Relaxed structures: Sr2HfSnO6

Biaxial strain was applied to Sr2HfSnO6 in the (001) plane. Positive strain is tensile. The atoms and the rest of the lattice relaxed, so that the only stress is the imposed one.

Sr2HfSnO6 (I4/m), -1.5% biaxial strain in the (001) plane, relaxed in PBEsol (VASP):
{"group": "I4/m", "cell": {"a": 5.613, "c": 8.299}, "sites": [["Hf", "2b", 0, 0, 0.5], ["O", "4e", 0, 0, 0.2509], ["O", "8h", 0.1923, 0.6927, 0], ["Sn", "2a", 0, 0, 0], ["Sr", "4d", 0, 0.5, 0.25]]}

Sr2HfSnO6 (I4/m), +1.5% biaxial strain in the (001) plane, relaxed in PBEsol (VASP):
{"group": "I4/m", "cell": {"a": 5.784, "c": 8.151}, "sites": [["Hf", "2b", 0, 0, 0.5], ["O", "4e", 0, 0, 0.2499], ["O", "8h", 0.2012, 0.2977, 0.5], ["Sn", "2a", 0, 0, 0], ["Sr", "4d", 0, 0.5, 0.25]]}

Sr2HfSnO6 (I4/m), +3% biaxial strain in the (001) plane, relaxed in PBEsol (VASP):
{"group": "I4/m", "cell": {"a": 5.869, "c": 8.088}, "sites": [["Hf", "2b", 0, 0, 0.5], ["O", "4e", 0, 0, 0.2496], ["O", "8h", 0.2044, 0.2936, 0.5], ["Sn", "2a", 0, 0, 0], ["Sr", "4d", 0, 0.5, 0.25]]}

Sr2HfSnO6 (I4/m), +3% biaxial strain in the (001) plane, other dimensions held, relaxed in PBEsol (VASP):
{"group": "I4/m", "cell": {"a": 5.869, "c": 8.221}, "sites": [["Hf", "2b", 0, 0, 0.5], ["O", "4e", 0, 0, 0.2501], ["O", "8h", 0.2043, 0.2939, 0.5], ["Sn", "2a", 0, 0, 0], ["Sr", "4d", 0, 0.5, 0.25]]}
